Relaxed structures: SrAl2HfO6

In SrAl2HfO6, every Al atom was replaced by Sc, Fe or Ga. Each began in the structure of SrAl2HfO6, and the atoms and the lattice relaxed within its symmetry.

SrSc2HfO6 (R32), unstable to distortion according to a learned potential, relaxed in r2SCAN (VASP):
{"group": "R32", "cell": {"a": 5.64, "c": 13.816}, "sites": [["Hf", "3b", 0, 0, 0.5], ["O", "9d", 0, 0.4231, 0], ["O", "9e", 0, 0.6491, 0.5], ["Sc", "6c", 0, 0, 0.2526], ["Sr", "3a", 0, 0, 0]]}

SrGa2HfO6 (R32), unstable to distortion according to a learned potential, relaxed in r2SCAN (VASP):
{"group": "R32", "cell": {"a": 5.419, "c": 13.076}, "sites": [["Ga", "6c", 0, 0, 0.2524], ["Hf", "3b", 0, 0, 0.5], ["O", "9d", 0, 0.4362, 0], ["O", "9e", 0, 0.6269, 0.5], ["Sr", "3a", 0, 0, 0]]}

SrFe2HfO6 (R32), held on the lattice of SrAl2HfO6, spin-polarized, relaxed in PBEsol (VASP):
{"group": "R32", "cell": {"a": 5.252, "c": 12.726}, "sites": [["Fe", "6c", 0, 0, 0.2517], ["Hf", "3b", 0, 0, 0.5], ["O", "9d", 0, 0.4469, 0], ["O", "9e", 0, 0.6183, 0.5], ["Sr", "3a", 0, 0, 0]]}

SrFe2HfO6 (R32), held on the lattice of SrAl2HfO6, spin-polarized, relaxed in r2SCAN (VASP) (doubtful):
{"group": "R32", "cell": {"a": 5.249, "c": 12.767}, "sites": [["Fe", "6c", 0, 0, 0.2505], ["Hf", "3b", 0, 0, 0.5], ["O", "9d", 0, 0.4434, 0], ["O", "9e", 0, 0.6223, 0.5], ["Sr", "3a", 0, 0, 0]]}
